Pd2NBr (P42)

The starting structure is that of PdSe (P4_2/m), with Se replaced by equal parts of N and Br in one ordered arrangement.

Method
We optimised the atoms and lattice with plane-wave PBE in VASP, keeping the symmetry. For comparison we relaxed it with the machine-learned potential PET-MAD-S 1.6.

Computing times, on virtual CPUs of a shared server
Method | k-points | One run
PBE (VASP) | 4×4×5 | 2.7 min on 4 CPUs
r2SCAN (VASP) | 4×4×5 | 4.5 min on 6 CPUs
PET-MAD-S 1.6 | n/a | under 1 s on 1 CPU
One run is the wall time to compute the 16-atom cell from scratch, at fixed geometry with those k-points, plus any analysis of its bands, orbitals and charges, which differs between methods.

A machine-learned potential finds that this structure, once disturbed, distorts and gains at least 82 meV per atom. The density of states is a broadened average over interpolated bands, and can be 20% or more from the value at the Fermi level itself. The formation energy's elemental references include the Br2 molecule.

Structure
The crystal is tetragonal, P42 (No. 77), with a = 7.307 Å, c = 6.206 Å. Its sites are N 4d (0.021, 0.255, 0.208); Br 4d (0.540, 0.256, 0.302); Pd 4d (0.097, 0.335, 0.480), 2c (0, 1/2, 0.095), 2a (0, 0, 0.173).

Stability
At 0 K, PET-MAD-S 1.6 finds a vibration that is very soft or unstable. In PBE it is unstable against its elements.

Properties
Property | Method and value
Formation energy (eV/atom) | PBE gives 0.380, PET-MAD-S 1.6 gives 0.354
Volume per atom (Å³) | PBE gives 20.71, PET-MAD-S 1.6 gives 20.20
Density of states within 0.4 eV of E_F (states/eV per atom) | PBE gives 0.60

It has no band gap in PBE, and the states at the Fermi level are mainly Pd d and N p.